Relaxed structures: LaPS

In LaPS, one P atom in 8 was replaced by Si, Ge or Sb. All runs used one cell of 24 atoms, in which the atoms and the lattice relaxed.

LaPS (Pnma), relaxed in r2SCAN+D3(BJ)-ATM:
{"group": "Pnma", "cell": {"a": 5.712, "b": 5.609, "c": 17.262}, "sites": [["La", "4c", 0.017, 0.25, 0.1369], ["La", "4c", 0.0181, 0.75, 0.3504], ["P", "8d", 0.1886, 0.0487, 0.503], ["S", "4c", 0.0136, 0.75, 0.1799], ["S", "4c", 0.0154, 0.25, 0.3109]]}

LaPS (Pnma), relaxed in HISS:
{"group": "Pnma", "cell": {"a": 5.712, "b": 5.599, "c": 17.271}, "sites": [["La", "4c", 0.0177, 0.25, 0.137], ["La", "4c", 0.0181, 0.75, 0.3508], ["P", "8d", 0.1869, 0.0495, 0.503], ["S", "4c", 0.0135, 0.75, 0.1804], ["S", "4c", 0.016, 0.25, 0.3111]]}

Si substituting for P in LaPS (Pnma), 1 in 8, spin-polarized, relaxed in r2SCAN:
24
Lattice="0.0058 -5.6478 -0.0096 -5.762 0.006 0.0156 0.0473 -0.0295 -17.3232" pbc="T T T"
Si -1.782 -5.369 -17.316
P -1.768 -3.079 -17.235
La -0.065 -1.435 -14.996
La -2.979 -4.218 -14.68
S -0.062 -4.261 -14.22
S -2.94 -1.404 -14.037
S -0.056 -1.433 -11.945
S -2.925 -4.245 -11.754
La -0.071 -4.256 -11.263
La -2.948 -1.426 -11.032
P -4.651 -5.382 -8.71
P -4.653 -3.121 -8.707
P -1.044 -2.565 -8.607
P -1.046 -0.305 -8.605
La -2.747 -4.259 -6.286
La -5.629 -1.43 -6.052
S -2.776 -1.438 -5.549
S -5.632 -4.254 -5.377
S -2.737 -4.275 -3.277
S -5.661 -1.428 -3.099
La -2.752 -1.454 -2.607
La -5.606 -4.25 -2.358
P -3.958 -2.507 -0.052
P -4.019 -0.261 -0.043

Si substituting for P in LaPS (Pnma), 1 in 8, spin-polarized, relaxed in PBEsol (doubtful):
24
Lattice="0.0038 -5.5699 -0.0055 -5.6796 0.0038 0.0119 0.0362 -0.0172 -16.9651" pbc="T T T"
Si -1.744 -5.32 -16.928
P -1.717 -3.011 -16.884
La -0.077 -1.411 -14.681
La -2.965 -4.149 -14.379
S -0.093 -4.204 -13.952
S -2.912 -1.373 -13.767
S -0.075 -1.409 -11.688
S -2.91 -4.182 -11.495
La -0.095 -4.192 -11.029
La -2.921 -1.4 -10.808
P -4.568 -5.323 -8.528
P -4.571 -3.053 -8.526
P -1.059 -2.544 -8.431
P -1.059 -0.273 -8.429
La -2.708 -4.194 -6.154
La -5.541 -1.403 -5.928
S -2.726 -1.411 -5.454
S -5.547 -4.187 -5.275
S -2.69 -4.215 -3.192
S -5.576 -1.394 -3.004
La -2.711 -1.431 -2.562
La -5.526 -4.18 -2.305
P -3.906 -2.498 -0.053
P -3.979 -0.243 -0.054

Si substituting for P in LaPS (Pnma), 1 in 8, spin-polarized, relaxed in r2SCAN+D3(BJ)-ATM:
24
Lattice="0.0059 -5.6262 -0.009 -5.7359 0.0061 0.0146 0.0442 -0.0278 -17.2339" pbc="T T T"
Si -1.775 -5.351 -17.232
P -1.755 -3.059 -17.148
La -0.069 -1.429 -14.92
La -2.972 -4.201 -14.608
S -0.07 -4.245 -14.151
S -2.931 -1.397 -13.965
S -0.061 -1.427 -11.883
S -2.919 -4.228 -11.693
La -0.078 -4.24 -11.205
La -2.94 -1.419 -10.969
P -4.625 -5.364 -8.665
P -4.628 -3.105 -8.662
P -1.045 -2.558 -8.563
P -1.047 -0.3 -8.561
La -2.732 -4.242 -6.26
La -5.599 -1.424 -6.02
S -2.759 -1.432 -5.523
S -5.602 -4.237 -5.349
S -2.722 -4.258 -3.259
S -5.632 -1.42 -3.08
La -2.737 -1.448 -2.593
La -5.579 -4.231 -2.341
P -3.942 -2.501 -0.049
P -4.009 -0.256 -0.038

Ge substituting for P in LaPS (Pnma), 1 in 8, spin-polarized, relaxed in r2SCAN:
24
Lattice="0.0043 -5.6571 -0.0089 -5.7633 0.0044 0.0142 0.0429 -0.0273 -17.3304" pbc="T T T"
Ge -1.729 -5.413 -17.316
P -1.766 -3.034 -17.239
La -0.058 -1.444 -14.979
La -2.985 -4.218 -14.694
S -0.067 -4.271 -14.221
S -2.94 -1.402 -14.039
S -0.058 -1.435 -11.941
S -2.931 -4.25 -11.763
La -0.076 -4.262 -11.266
La -2.953 -1.427 -11.038
P -4.658 -5.389 -8.715
P -4.66 -3.128 -8.712
P -1.049 -2.566 -8.611
P -1.05 -0.305 -8.609
La -2.754 -4.265 -6.29
La -5.636 -1.432 -6.057
S -2.784 -1.44 -5.554
S -5.638 -4.26 -5.387
S -2.742 -4.283 -3.281
S -5.673 -1.427 -3.109
La -2.766 -1.46 -2.609
La -5.605 -4.251 -2.375
P -3.961 -2.52 -0.05
P -4.054 -0.278 -0.046

Ge substituting for P in LaPS (Pnma), 1 in 8, spin-polarized, relaxed in PBEsol (doubtful):
24
Lattice="0.0015 -5.5786 -0.0042 -5.6811 0.0015 0.0088 0.0269 -0.0131 -16.9774" pbc="T T T"
Ge -1.699 -5.367 -16.93
P -1.719 -2.963 -16.897
La -0.073 -1.419 -14.666
La -2.973 -4.148 -14.397
S -0.1 -4.213 -13.957
S -2.914 -1.37 -13.771
S -0.08 -1.41 -11.685
S -2.918 -4.186 -11.508
La -0.103 -4.197 -11.034
La -2.928 -1.4 -10.816
P -4.579 -5.329 -8.536
P -4.581 -3.059 -8.535
P -1.066 -2.543 -8.438
P -1.065 -0.272 -8.437
La -2.718 -4.198 -6.16
La -5.551 -1.404 -5.938
S -2.737 -1.411 -5.464
S -5.557 -4.191 -5.288
S -2.697 -4.222 -3.198
S -5.591 -1.392 -3.018
La -2.728 -1.436 -2.568
La -5.529 -4.18 -2.321
P -3.909 -2.51 -0.051
P -4.017 -0.259 -0.061

Ge substituting for P in LaPS (Pnma), 1 in 8, spin-polarized, relaxed in r2SCAN+D3(BJ)-ATM:
24
Lattice="0.0046 -5.6352 -0.0084 -5.7373 0.0047 0.013 0.0392 -0.0256 -17.2422" pbc="T T T"
Ge -1.724 -5.396 -17.235
P -1.753 -3.013 -17.155
La -0.062 -1.438 -14.903
La -2.979 -4.201 -14.624
S -0.076 -4.255 -14.153
S -2.931 -1.395 -13.968
S -0.063 -1.43 -11.88
S -2.926 -4.233 -11.702
La -0.083 -4.245 -11.208
La -2.945 -1.42 -10.975
P -4.633 -5.371 -8.67
P -4.635 -3.112 -8.668
P -1.05 -2.559 -8.568
P -1.052 -0.3 -8.567
La -2.739 -4.248 -6.265
La -5.606 -1.425 -6.028
S -2.767 -1.434 -5.529
S -5.609 -4.242 -5.359
S -2.726 -4.267 -3.263
S -5.644 -1.419 -3.09
La -2.751 -1.455 -2.597
La -5.579 -4.232 -2.358
P -3.946 -2.512 -0.046
P -4.044 -0.272 -0.042

Sb substituting for P in LaPS (Pnma), 1 in 8, relaxed in r2SCAN:
24
Lattice="-0.0033 -5.6737 -0.0077 -5.755 -0.0034 -0.0018 -0.0055 -0.0238 -17.4967" pbc="T T T"
Sb -1.626 -5.518 -17.487
P -1.818 -2.949 -17.418
La -0.059 -1.452 -14.984
La -2.989 -4.236 -14.846
S -0.076 -4.273 -14.294
S -2.95 -1.413 -14.144
S -0.078 -1.431 -11.999
S -2.952 -4.262 -11.885
La -0.102 -4.266 -11.347
La -2.971 -1.429 -11.136
P -4.684 -5.404 -8.811
P -4.683 -3.141 -8.808
P -1.081 -2.564 -8.698
P -1.079 -0.3 -8.696
La -2.792 -4.275 -6.372
La -5.663 -1.44 -6.16
S -2.816 -1.44 -5.623
S -5.676 -4.277 -5.507
S -2.791 -4.284 -3.351
S -5.705 -1.439 -3.218
La -2.82 -1.458 -2.646
La -5.639 -4.26 -2.541
P -4.112 -0.321 -0.061
P -4.002 -2.579 -0.043

Sb substituting for P in LaPS (Pnma), 1 in 8, relaxed in PBEsol:
24
Lattice="-0.0054 -5.5904 -0.002 -5.6589 -0.0056 -0.0079 -0.024 -0.0063 -17.1871" pbc="T T T"
Sb -1.605 -5.451 -17.178
P -1.742 -2.87 -17.123
La -0.077 -1.431 -14.705
La -2.969 -4.167 -14.595
S -0.111 -4.212 -14.042
S -2.919 -1.383 -13.907
S -0.1 -1.404 -11.766
S -2.936 -4.193 -11.67
La -0.13 -4.197 -11.134
La -2.942 -1.402 -10.94
P -4.593 -5.339 -8.651
P -4.59 -3.067 -8.652
P -1.099 -2.538 -8.546
P -1.097 -0.265 -8.546
La -2.747 -4.202 -6.259
La -5.562 -1.408 -6.063
S -2.76 -1.409 -5.534
S -5.578 -4.202 -5.426
S -2.737 -4.214 -3.281
S -5.608 -1.4 -3.159
La -2.773 -1.427 -2.603
La -5.546 -4.18 -2.495
P -3.931 -2.566 -0.041
P -4.108 -0.297 -0.048

Sb substituting for P in LaPS (Pnma), 1 in 8, relaxed in r2SCAN+D3(BJ)-ATM:
24
Lattice="-0.0036 -5.6505 -0.0061 -5.7275 -0.0037 -0.003 -0.0092 -0.0186 -17.4097" pbc="T T T"
Sb -1.62 -5.496 -17.399
P -1.804 -2.929 -17.335
La -0.065 -1.445 -14.912
La -2.984 -4.218 -14.774
S -0.086 -4.256 -14.224
S -2.942 -1.405 -14.074
S -0.085 -1.423 -11.938
S -2.947 -4.243 -11.824
La -0.11 -4.247 -11.289
La -2.964 -1.422 -11.074
P -4.659 -5.384 -8.766
P -4.657 -3.123 -8.764
P -1.083 -2.555 -8.655
P -1.081 -0.293 -8.653
La -2.775 -4.254 -6.346
La -5.631 -1.431 -6.13
S -2.798 -1.431 -5.598
S -5.645 -4.256 -5.479
S -2.773 -4.264 -3.334
S -5.674 -1.428 -3.2
La -2.803 -1.449 -2.636
La -5.609 -4.238 -2.519
P -4.101 -0.315 -0.058
P -3.985 -2.572 -0.043

Sb substituting for P in LaPS (Pnma), 1 in 8, relaxed in HISS:
24
Lattice="-0.0033 -5.642 -0.0089 -5.7294 -0.0034 -0.0003 -0.0009 -0.0272 -17.4134" pbc="T T T"
Sb -1.624 -5.481 -17.403
P -1.816 -2.941 -17.336
La -0.066 -1.444 -14.918
La -2.981 -4.215 -14.779
S -0.081 -4.25 -14.223
S -2.944 -1.407 -14.081
S -0.085 -1.424 -11.94
S -2.943 -4.24 -11.833
La -0.105 -4.244 -11.288
La -2.964 -1.423 -11.077
P -4.665 -5.376 -8.768
P -4.664 -3.127 -8.764
P -1.068 -2.551 -8.658
P -1.067 -0.302 -8.655
La -2.768 -4.253 -6.347
La -5.629 -1.434 -6.134
S -2.793 -1.435 -5.591
S -5.639 -4.256 -5.483
S -2.767 -4.263 -3.332
S -5.67 -1.434 -3.204
La -2.798 -1.453 -2.63
La -5.602 -4.241 -2.522
P -4.076 -0.317 -0.063
P -3.987 -2.56 -0.043

Sb substituting for P in LaPS (Pnma), 1 in 8, relaxed in HSE06:
24
Lattice="-0.0034 -5.6412 -0.0075 -5.725 -0.0035 -0.0019 -0.0057 -0.0231 -17.423" pbc="T T T"
Sb -1.611 -5.491 -17.414
P -1.81 -2.927 -17.348
La -0.064 -1.443 -14.918
La -2.98 -4.213 -14.794
S -0.084 -4.249 -14.23
S -2.94 -1.405 -14.093
S -0.084 -1.423 -11.942
S -2.943 -4.238 -11.841
La -0.106 -4.242 -11.289
La -2.961 -1.422 -11.092
P -4.655 -5.381 -8.772
P -4.653 -3.116 -8.769
P -1.08 -2.557 -8.664
P -1.079 -0.291 -8.661
La -2.773 -4.25 -6.342
La -5.629 -1.431 -6.142
S -2.795 -1.432 -5.594
S -5.641 -4.252 -5.49
S -2.77 -4.26 -3.33
S -5.67 -1.429 -3.207
La -2.802 -1.45 -2.628
La -5.605 -4.236 -2.53
P -4.086 -0.306 -0.058
P -3.99 -2.568 -0.041
